Relaxed structures: Nb3Fe

In Nb3Fe, a fraction x of the Nb atoms was replaced by V. Every composition used one cell of 8 atoms with 6 of these sites, and the atoms and the lattice relaxed.

Nb3Fe (P4/mmm), spin-polarized, relaxed in PBEsol (VASP):
{"group": "P4/mmm", "cell": {"a": 4.432, "c": 3.164}, "sites": [["Fe", "1c", 0.5, 0.5, 0], ["Nb", "1a", 0, 0, 0], ["Nb", "2e", 0, 0.5, 0.5]]}

Nb2VFe (P4/mmm), relaxed in PBEsol (VASP):
{"group": "P4/mmm", "cell": {"a": 4.328, "c": 3.067}, "sites": [["Fe", "1c", 0.5, 0.5, 0], ["Nb", "2e", 0, 0.5, 0.5], ["V", "1a", 0, 0, 0]]}

V3Fe (P4/mmm), relaxed in PBEsol (VASP):
{"group": "P4/mmm", "cell": {"a": 4.077, "c": 2.879}, "sites": [["Fe", "1c", 0.5, 0.5, 0], ["V", "1a", 0, 0, 0], ["V", "2e", 0, 0.5, 0.5]]}
